Relaxed structures: ZrCoZnIn

In ZrCoZnIn, a fraction x of the Zr atoms was replaced by Hf. Every composition used one cell of 12 atoms with 3 of these sites, and the atoms and the lattice relaxed.

ZrCoZnIn (started in F-43m), relaxed in vdW-DF3-opt1 (Quantum ESPRESSO):
{"group": "Imm2", "cell": {"a": 4.478, "b": 4.478, "c": 6.335}, "sites": [["Co", "2b", 0, 0.5, 0.2499], ["In", "2a", 0, 0, 0.5], ["Zn", "2b", 0, 0.5, 0.75], ["Zr", "2a", 0, 0, 0]]}

ZrCoZnIn (F-43m), relaxed in HSE06 (our DFT code):
{"group": "F-43m", "cell": {"a": 6.36}, "sites": [["Co", "4c", 0.25, 0.25, 0.25], ["In", "4a", 0, 0, 0], ["Zn", "4d", 0.25, 0.25, 0.75], ["Zr", "4b", 0, 0, 0.5]]}

ZrCoZnIn (F-43m), relaxed in optB88-vdW (SIESTA):
{"group": "F-43m", "cell": {"a": 6.402}, "sites": [["Co", "4d", 0.25, 0.25, 0.75], ["In", "4a", 0, 0, 0], ["Zn", "4c", 0.25, 0.25, 0.25], ["Zr", "4b", 0, 0, 0.5]]}

HfZr2Co3Zn3In3 (Imm2), relaxed in PBEsol (our DFT code):
{"group": "Imm2", "cell": {"a": 4.467, "b": 13.404, "c": 6.319}, "sites": [["Co", "2b", 0, 0.5, 0.2551], ["Co", "4d", 0, 0.1652, 0.2475], ["Hf", "2a", 0, 0, 0.0005], ["In", "2a", 0, 0, 0.4997], ["In", "4d", 0, 0.332, 0.5001], ["Zn", "2b", 0, 0.5, 0.7445], ["Zn", "4d", 0, 0.1653, 0.7527], ["Zr", "4d", 0, 0.3338, 0.9997]]}

HfZr2Co3Zn3In3 (Imm2), relaxed in vdW-DF3-opt1 (Quantum ESPRESSO):
{"group": "Imm2", "cell": {"a": 4.47, "b": 13.412, "c": 6.323}, "sites": [["Co", "2b", 0, 0.5, 0.2563], ["Co", "4d", 0, 0.1649, 0.247], ["Hf", "2a", 0, 0, 0.0006], ["In", "2a", 0, 0, 0.4997], ["In", "4d", 0, 0.3316, 0.5001], ["Zn", "2b", 0, 0.5, 0.7432], ["Zn", "4d", 0, 0.165, 0.7533], ["Zr", "4d", 0, 0.334, 0.9997]]}

HfZr2Co3Zn3In3 (Imm2), relaxed in r2SCAN+rVV10 (our DFT code):
{"group": "Imm2", "cell": {"a": 4.477, "b": 13.432, "c": 6.332}, "sites": [["Co", "2b", 0, 0.5, 0.7447], ["Co", "4d", 0, 0.1652, 0.7526], ["Hf", "2a", 0, 0, 0.9994], ["In", "2a", 0, 0, 0.5004], ["In", "4d", 0, 0.3321, 0.4998], ["Zn", "2b", 0, 0.5, 0.256], ["Zn", "4d", 0, 0.1651, 0.247], ["Zr", "4d", 0, 0.3338, 0.0003]]}

HfZr2Co3Zn3In3 (Imm2), relaxed in HSE06 (our DFT code):
{"group": "Imm2", "cell": {"a": 4.492, "b": 13.477, "c": 6.352}, "sites": [["Co", "2b", 0, 0.5, 0.2537], ["Co", "4d", 0, 0.1656, 0.2481], ["Hf", "2a", 0, 0, 0.0003], ["In", "2a", 0, 0, 0.4999], ["In", "4d", 0, 0.3325, 0.5001], ["Zn", "2b", 0, 0.5, 0.7463], ["Zn", "4d", 0, 0.1658, 0.7518], ["Zr", "4d", 0, 0.3336, 0.9999]]}

HfZr2Co3Zn3In3 (Imm2), relaxed in optB88-vdW (SIESTA):
{"group": "Imm2", "cell": {"a": 4.521, "b": 13.566, "c": 6.392}, "sites": [["Co", "2b", 0, 0.5, 0.257], ["Co", "4d", 0, 0.1645, 0.2465], ["Hf", "2a", 0, 0, 0.0007], ["In", "2a", 0, 0, 0.4993], ["In", "4d", 0, 0.3309, 0.5003], ["Zn", "2b", 0, 0.5, 0.7419], ["Zn", "4d", 0, 0.1647, 0.7541], ["Zr", "4d", 0, 0.3343, 0.9996]]}

Hf2ZrCo3Zn3In3 (Imm2), relaxed in PBEsol (our DFT code):
{"group": "Imm2", "cell": {"a": 4.46, "b": 13.383, "c": 6.31}, "sites": [["Co", "2a", 0, 0, 0.245], ["Co", "4d", 0, 0.3319, 0.2526], ["Hf", "4d", 0, 0.1672, 0.0002], ["In", "2b", 0, 0.5, 0.5003], ["In", "4d", 0, 0.1653, 0.4999], ["Zn", "2a", 0, 0, 0.7553], ["Zn", "4d", 0, 0.3319, 0.7473], ["Zr", "2b", 0, 0.5, 0.9995]]}

Hf2ZrCo3Zn3In3 (Imm2), relaxed in r2SCAN+rVV10 (our DFT code):
{"group": "Imm2", "cell": {"a": 4.468, "b": 13.405, "c": 6.32}, "sites": [["Co", "2a", 0, 0, 0.2449], ["Co", "4d", 0, 0.3319, 0.2527], ["Hf", "4d", 0, 0.1672, 0.0002], ["In", "2b", 0, 0.5, 0.5004], ["In", "4d", 0, 0.1654, 0.4998], ["Zn", "2a", 0, 0, 0.7558], ["Zn", "4d", 0, 0.3317, 0.747], ["Zr", "2b", 0, 0.5, 0.9995]]}

Hf2ZrCo3Zn3In3 (Imm2), relaxed in HSE06 (our DFT code):
{"group": "Imm2", "cell": {"a": 4.487, "b": 13.46, "c": 6.345}, "sites": [["Co", "2b", 0, 0.5, 0.7538], ["Co", "4d", 0, 0.1677, 0.7481], ["Hf", "4d", 0, 0.333, 0.9999], ["In", "2a", 0, 0, 0.4999], ["In", "4d", 0, 0.3342, 0.5001], ["Zn", "2b", 0, 0.5, 0.2464], ["Zn", "4d", 0, 0.1676, 0.2518], ["Zr", "2a", 0, 0, 0.0002]]}

HfCoZnIn (Imm2), relaxed in r2SCAN (our DFT code):
{"group": "Imm2", "cell": {"a": 4.476, "b": 4.476, "c": 6.333}, "sites": [["Co", "2b", 0, 0.5, 0.2501], ["Hf", "2a", 0, 0, 0], ["In", "2a", 0, 0, 0.5], ["Zn", "2b", 0, 0.5, 0.75]]}

HfCoZnIn (Imm2), relaxed in PBEsol (our DFT code):
{"group": "Imm2", "cell": {"a": 4.453, "b": 4.454, "c": 6.302}, "sites": [["Co", "2b", 0, 0.5, 0.2501], ["Hf", "2a", 0, 0, 0], ["In", "2a", 0, 0, 0.5], ["Zn", "2b", 0, 0.5, 0.75]]}

HfCoZnIn (Imm2), relaxed in r2SCAN+rVV10 (our DFT code):
{"group": "Imm2", "cell": {"a": 4.459, "b": 4.459, "c": 6.307}, "sites": [["Co", "2b", 0, 0.5, 0.2501], ["Hf", "2a", 0, 0, 0], ["In", "2a", 0, 0, 0.5], ["Zn", "2b", 0, 0.5, 0.75]]}

HfCoZnIn (started in Imm2), relaxed in HSE06 (our DFT code):
{"group": "F-43m", "cell": {"a": 6.337}, "sites": [["Co", "4c", 0.25, 0.25, 0.25], ["Hf", "4a", 0, 0, 0], ["In", "4b", 0, 0, 0.5], ["Zn", "4d", 0.25, 0.25, 0.75]]}
